Relaxed structures: RbZnInAs2

Films of RbZnInAs2 with (100) faces were cut to different thicknesses. Each has the bulk's composition, and bare surfaces. Indices refer to the conventional cell of the ordered crystal (C2/m). The in-plane lattice was held at the bulk's, and all atoms relaxed.

RbZnInAs2 (C2/m), relaxed in PBEsol:
{"group": "C2/m", "cell": {"a": 13.645, "b": 4.272, "c": 9.883, "beta": 98.66}, "sites": [["As", "4i", 0.1265, 0, 0.8154], ["As", "4i", 0.1381, 0.5, 0.4433], ["In", "4i", 0.0453, 0.5, 0.6877], ["Rb", "4i", 0.1604, 0, 0.1702], ["Zn", "4i", 0.1741, 0, 0.5774]]}

The (100) surface of RbZnInAs2 (C2/m), 6.7 Å film, relaxed in HSE06:
10
Lattice="4.3138 0 0 0 10.0097 0 0 0 18.5235" pbc="T T F"
In 2.157 6.468 6.979
As 2.157 3.911 7.412
Rb 0 1.2 7.751
As 0 7.657 7.782
Zn 0 4.939 8.5
Zn 2.157 4.03 10.024
As 2.157 1.312 10.741
Rb 2.157 7.769 10.773
As 0 5.058 11.111
In 0 2.501 11.545

The (100) surface of RbZnInAs2 (C2/m), 6.7 Å film, relaxed in PBEsol:
10
Lattice="4.2723 0 0 0 9.8833 0 0 0 18.5235" pbc="T T F"
In 2.136 6.379 7.015
As 2.136 3.822 7.427
Rb 0 1.173 7.759
As 0 7.541 7.912
Zn 0 4.866 8.526
Zn 2.136 3.99 9.998
As 2.136 1.316 10.611
Rb 2.136 7.684 10.765
As 0 5.035 11.097
In 0 2.477 11.509

The (100) surface of RbZnInAs2 (C2/m), 6.7 Å film, relaxed in r2SCAN:
10
Lattice="4.2992 0 0 0 9.9761 0 0 0 18.5235" pbc="T T F"
In 2.15 6.455 7.003
As 2.15 3.895 7.42
Rb 0 1.185 7.733
As 0 7.626 7.855
Zn 0 4.918 8.516
Zn 2.15 4.021 10.008
As 2.15 1.314 10.668
Rb 2.15 7.754 10.79
As 0 5.045 11.103
In 0 2.485 11.521

The (100) surface of RbZnInAs2 (C2/m), 13.5 Å film, relaxed in HSE06:
20
Lattice="4.3138 0 0 0 10.0097 0 0 0 25.2687" pbc="T T F"
In 2.157 6.392 6.752
As 2.157 3.861 7.4
As 0 7.624 7.482
Rb 0 1.164 7.832
Zn 0 5 8.3
Zn 2.157 3.743 10.035
Rb 2.157 7.638 10.56
As 2.157 1.222 10.741
As 0 4.88 10.873
In 0 2.29 11.84
In 0 5.639 13.429
As 0 3.05 14.395
As 2.157 6.707 14.528
Rb 2.157 0.292 14.709
Zn 2.157 4.187 15.234
Zn 0 2.929 16.969
Rb 0 6.766 17.437
As 0 0.305 17.787
As 2.157 4.069 17.869
In 2.157 1.537 18.517

The (100) surface of RbZnInAs2 (C2/m), 13.5 Å film, relaxed in PBEsol:
20
Lattice="4.2723 0 0 0 9.8833 0 0 0 25.2687" pbc="T T F"
In 2.136 6.304 6.808
As 2.136 3.771 7.46
As 0 7.515 7.634
Rb 0 1.14 7.895
Zn 0 4.933 8.348
Zn 2.136 3.697 10.05
Rb 2.136 7.512 10.591
As 2.136 1.183 10.701
As 0 4.827 10.889
In 0 2.249 11.828
In 0 5.581 13.441
As 0 3.003 14.379
As 2.136 6.646 14.568
Rb 2.136 0.317 14.678
Zn 2.136 4.132 15.218
Zn 0 2.896 16.921
Rb 0 6.689 17.373
As 0 0.314 17.634
As 2.136 4.059 17.809
In 2.136 1.525 18.461

The (100) surface of RbZnInAs2 (C2/m), 13.5 Å film, relaxed in r2SCAN:
20
Lattice="4.2992 0 0 0 9.9761 0 0 0 25.2687" pbc="T T F"
In 2.15 6.369 6.784
As 2.15 3.835 7.43
As 0 7.589 7.562
Rb 0 1.149 7.847
Zn 0 4.978 8.32
Zn 2.15 3.722 10.041
Rb 2.15 7.607 10.584
As 2.15 1.208 10.73
As 0 4.855 10.87
In 0 2.273 11.846
In 0 5.63 13.423
As 0 3.048 14.398
As 2.15 6.694 14.538
Rb 2.15 0.296 14.685
Zn 2.15 4.181 15.227
Zn 0 2.925 16.949
Rb 0 6.754 17.422
As 0 0.314 17.707
As 2.15 4.068 17.838
In 2.15 1.533 18.485

The (100) surface of RbZnInAs2 (C2/m), 20.2 Å film, relaxed in HSE06:
30
Lattice="4.3138 0 0 0 10.0097 0 0 0 32.0139" pbc="T T F"
In 2.157 6.389 6.698
As 2.157 3.856 7.349
As 0 7.621 7.429
Rb 0 1.165 7.825
Zn 0 4.995 8.236
Zn 2.157 3.729 9.993
Rb 2.157 7.66 10.497
As 2.157 1.24 10.736
As 0 4.867 10.811
In 0 2.3 11.858
In 0 5.721 13.304
As 0 3.089 14.413
As 2.157 6.81 14.363
Rb 2.157 0.306 14.714
Zn 2.157 4.314 15.033
Zn 0 2.575 16.981
Rb 0 6.583 17.3
As 2.157 3.8 17.601
As 0 0.08 17.651
In 2.157 1.169 18.71
In 2.157 4.59 20.156
As 2.157 2.022 21.203
As 0 5.649 21.277
Rb 0 9.239 21.517
Zn 0 3.16 22.021
Zn 2.157 1.894 23.778
Rb 2.157 5.724 24.189
As 2.157 9.278 24.585
As 0 3.033 24.665
In 0 0.501 25.316

The (100) surface of RbZnInAs2 (C2/m), 20.2 Å film, relaxed in PBEsol:
30
Lattice="4.2723 0 0 0 9.8833 0 0 0 32.0139" pbc="T T F"
In 2.136 6.296 6.809
As 2.136 3.765 7.481
As 0 7.51 7.634
Rb 0 1.144 7.968
Zn 0 4.933 8.347
Zn 2.136 3.695 10.077
Rb 2.136 7.549 10.581
As 2.136 1.219 10.775
As 0 4.828 10.891
In 0 2.279 11.924
In 0 5.713 13.365
As 2.136 6.807 14.44
As 0 3.072 14.473
Rb 2.136 0.367 14.714
Zn 2.136 4.314 15.027
Zn 0 2.488 16.986
Rb 0 6.435 17.3
As 2.136 3.73 17.54
As 0 9.879 17.573
In 2.136 1.09 18.649
In 2.136 4.523 20.09
As 2.136 1.975 21.123
As 0 5.584 21.239
Rb 0 9.137 21.433
Zn 0 3.108 21.937
Zn 2.136 1.87 23.667
Rb 2.136 5.658 24.046
As 2.136 9.176 24.38
As 0 3.038 24.533
In 0 0.506 25.205

The (100) surface of RbZnInAs2 (C2/m), 20.2 Å film, relaxed in r2SCAN:
30
Lattice="4.2992 0 0 0 9.9761 0 0 0 32.0139" pbc="T T F"
In 2.15 6.368 6.746
As 2.15 3.835 7.405
As 0 7.59 7.523
Rb 0 1.156 7.862
Zn 0 4.981 8.278
Zn 2.15 3.714 10.025
Rb 2.15 7.635 10.533
As 2.15 1.232 10.746
As 0 4.848 10.831
In 0 2.286 11.887
In 0 5.721 13.319
As 0 3.087 14.441
As 2.15 6.806 14.391
Rb 2.15 0.32 14.709
Zn 2.15 4.316 15.031
Zn 0 2.551 16.983
Rb 0 6.546 17.304
As 0 0.06 17.623
As 2.15 3.78 17.573
In 2.15 1.146 18.695
In 2.15 4.58 20.127
As 2.15 2.018 21.183
As 0 5.634 21.268
Rb 0 9.208 21.481
Zn 0 3.153 21.989
Zn 2.15 1.886 23.736
Rb 2.15 5.71 24.152
As 2.15 9.252 24.491
As 0 3.031 24.609
In 0 0.498 25.267
